Relaxed structures: Ti3Sb

A uniaxial stress strained Ti3Sb along [110]. Positive strain is tensile. The atoms and the rest of the lattice relaxed, so that the only stress is the imposed one.

Ti3Sb (Pm-3n), -1% uniaxial strain along [110], relaxed in PBE (Quantum ESPRESSO):
{"group": "Cccm", "cell": {"a": 7.309, "b": 7.444, "c": 5.224}, "sites": [["Sb", "4e", 0.25, 0.25, 0], ["Ti", "4b", 0, 0.5, 0.25], ["Ti", "8l", 0.1269, 0.1232, 0.5]]}

Ti3Sb (Pm-3n), -2% uniaxial strain along [110], relaxed in PBE (Quantum ESPRESSO):
{"group": "Cccm", "cell": {"a": 7.235, "b": 7.502, "c": 5.226}, "sites": [["Sb", "4e", 0.25, 0.25, 0], ["Ti", "4b", 0, 0.5, 0.25], ["Ti", "8l", 0.1288, 0.1213, 0.5]]}

Ti3Sb (Pm-3n), -3% uniaxial strain along [110], relaxed in PBE (Quantum ESPRESSO):
{"group": "Cccm", "cell": {"a": 7.161, "b": 7.561, "c": 5.229}, "sites": [["Sb", "4e", 0.25, 0.25, 0], ["Ti", "4b", 0, 0.5, 0.25], ["Ti", "8l", 0.1307, 0.1193, 0.5]]}

Ti3Sb (Pm-3n), -3% uniaxial strain along [110], other dimensions held, relaxed in PBE (Quantum ESPRESSO):
{"group": "Cccm", "cell": {"a": 7.161, "b": 7.383, "c": 5.221}, "sites": [["Sb", "4e", 0.25, 0.25, 0], ["Ti", "4b", 0, 0.5, 0.25], ["Ti", "8l", 0.1287, 0.1228, 0.5]]}
